Relaxed structures: V2TaNbO8

Biaxial strain was applied to V2TaNbO8 in the (001) plane. Positive strain is tensile. Indices refer to the conventional cell of the ordered crystal (C222). On the tetragonal axes of the simpler crystal in which Nb and Ta aren't told apart, (001) is of the type {110}. The atoms and the rest of the lattice relaxed, so that the only stress is the imposed one.

V2TaNbO8 (C222), -1.5% biaxial strain in the (001) plane, spin-polarized, relaxed in PBE (VASP):
{"group": "C222", "cell": {"a": 5.425, "b": 9.69, "c": 5.598}, "sites": [["Nb", "2b", 0, 0.5, 0], ["O", "4g", 0, 0.2933, 0], ["O", "4h", 0, 0.2073, 0.5], ["O", "8l", 0.2499, 0.037, 0.7497], ["Ta", "2d", 0, 0, 0.5], ["V", "4k", 0.25, 0.25, 0.7501]]}

V2TaNbO8 (C222), -3% biaxial strain in the (001) plane, spin-polarized, relaxed in PBE (VASP):
{"group": "C222", "cell": {"a": 5.343, "b": 9.542, "c": 5.686}, "sites": [["Nb", "2b", 0, 0.5, 0], ["O", "4g", 0, 0.2905, 0], ["O", "4h", 0, 0.2101, 0.5], ["O", "8l", 0.2499, 0.4647, 0.7495], ["Ta", "2d", 0, 0, 0.5], ["V", "4k", 0.25, 0.25, 0.7502]]}

V2TaNbO8 (C222), -4.5% biaxial strain in the (001) plane, spin-polarized, relaxed in PBE (VASP):
{"group": "C222", "cell": {"a": 5.26, "b": 9.395, "c": 5.771}, "sites": [["Nb", "2b", 0, 0.5, 0], ["O", "4g", 0, 0.2875, 0], ["O", "4h", 0, 0.213, 0.5], ["O", "8l", 0.2498, 0.4664, 0.7494], ["Ta", "2d", 0, 0, 0.5], ["V", "4k", 0.25, 0.25, 0.7503]]}

V2TaNbO8 (C222), -4.5% biaxial strain in the (001) plane, other dimensions held, spin-polarized, relaxed in PBE (VASP):
{"group": "C222", "cell": {"a": 5.26, "b": 9.395, "c": 5.508}, "sites": [["Nb", "2b", 0, 0.5, 0], ["O", "4g", 0, 0.2865, 0], ["O", "4h", 0, 0.2137, 0.5], ["O", "8l", 0.2497, 0.4645, 0.7499], ["Ta", "2d", 0, 0, 0.5], ["V", "4k", 0.25, 0.25, 0.7507]]}
